Ba2Ag2BiSb (P-6m2)

This crystal was modelled from BaAgBi (P63/mmc) by making a 1 + 1 superlattice of Bi and Sb (0001) planes.

Structure relaxed by PBEsol in the program VASP. Relaxed separately: the machine-learned potential PET-MAD-S 1.6 and r2SCAN (VASP).

Computing times, on virtual CPUs of a shared Intel Xeon server
Method | k-points | One run
PBEsol (VASP) | 6×6×3 | 79 s on 1 CPU
r2SCAN (VASP) | 6×6×3 | 3.3 min on 1 CPU
PBE0 (VASP) | 3×3×2 | 3.4 min on 2 CPUs
PET-MAD-S 1.6 | n/a | under 1 s on 1 CPU
One run is the wall time to compute the 6-atom cell from scratch, at fixed geometry with those k-points, plus any analysis of its bands, orbitals and charges, which differs between methods.

Spin-orbit coupling is left out of the properties listed below, though the crystal holds Bi and Sb. A review of the runs doubts the band gap from PBE0 (VASP), as the k-mesh, or the interpolation on it, may be too coarse.

The crystal is hexagonal (P-6m2). Its primitive cell in extended XYZ format, in Å:
6
Lattice="4.8611 0 0 -2.4306 4.2099 0 0 0 9.1275" pbc="T T T"
Ag 0 2.807 6.846
Ag 2.431 1.403 2.282
Ba 0 0 0.027
Ba 0 0 4.537
Sb 0 2.807 2.282
Bi 2.431 1.403 6.846

Property | PBEsol | PET-MAD-S 1.6 | r2SCAN
Band gap (eV) | 0.00 | n/a | 0.14
Formation energy (eV/atom) | −0.730 | −0.876 | −0.856
Volume per atom (Å³) | 31.13 | 32.52 | 32.65
Bulk modulus (GPa) | n/a | 38 | 41
Shear modulus (GPa) | n/a | 27 | 27
Debye temperature from elasticity (K) | n/a | 202 | 202

It has no band gap in PBEsol.

At 0 K, r2SCAN finds no imaginary vibration at the zone centre.